Crystal record: CoPd2Sb8 (P-1)

This crystal was modelled from CoNi2Sn8 (P-1) by replacing Sn by Sb, then replacing Ni by Pd.

PBEsol: plane-wave DFT, gave the structure
HSE06: hybrid DFT, at the PBEsol geometry
SevenNet-0: machine-learned potential, relaxed for itself
r2SCAN: meta-GGA DFT, relaxed for itself

Computing times, on virtual CPUs of a shared Intel Xeon server
Method | k-points | One run
PBEsol | 6×5×4 | 3.7 min on 1 CPU
r2SCAN | 6×5×4 | 3.4 min on 1 CPU
HSE06 | 6×5×4 | 2.6 min on 8 CPUs
SevenNet-0 | n/a | under 1 s on 1 CPU
PBEsol+DMFT (w2dynamics) | 6×6×6 | not given
One run is the wall time to compute the 11-atom cell from scratch, at fixed geometry with those k-points, plus any analysis of its bands, orbitals and charges, which differs between methods. DMFT's k-points and times are for primitive cells, which can have fewer atoms, and one run covers its bands and all the iterations of its loop.

The properties listed below are for a state with no moment on Co. HSE06 tends to make a metal's bands too wide and its moments too large, so a GGA is often nearer to measurement. The density of states is a broadened average over interpolated bands, and can be 20% or more from the value at the Fermi level itself.

The crystal is triclinic (P-1). Its primitive cell in POSCAR format:
CoPd2Sb8
1.0
5.4898 -0.4391 0.2768
1.623 6.3247 0.1218
1.0594 1.746 7.1767
Co Pd Sb
1 2 8
Direct
0 0 0
0.3156 0.3231 0.3672
0.6844 0.6769 0.6328
0.1896 0.3036 0.0392
0.8104 0.6964 0.9608
0.1958 0.6106 0.5951
0.8042 0.3894 0.4049
0.3233 0.0158 0.7032
0.6767 0.9842 0.2968
0.3092 0.758 0.1881
0.6908 0.242 0.8119

Method | Formation energy (eV/atom) | Volume per atom (Å³) | Bulk modulus (GPa) | Density of states within 0.4 eV of E_F (states/eV per atom)
PBEsol | −0.160 | 22.91 | n/a | 0.43
HSE06 | n/a | n/a | n/a | 0.33
SevenNet-0 | −0.233 | 23.80 | 70 | n/a
r2SCAN | −0.081 | 23.61 | n/a | 0.40

It has no band gap in PBEsol. It has none in HSE06 either. Dynamical mean-field theory (PBEsol+DMFT in w2dynamics; U = 7.3 eV and J = 0.88 eV on Co d; U = 5.1 eV and J = 0.7 eV on Pd d; a static U of 2 eV on Sb p) describes the paramagnet at 600 K. Such results depend on U and J, and some true Mott insulators stay metals. The paramagnet is a Fermi liquid. It has a mass enhancement of 1.1 and no large unscreened d moment.

At 0 K, SevenNet-0 finds no imaginary vibration in a supercell of 44 atoms.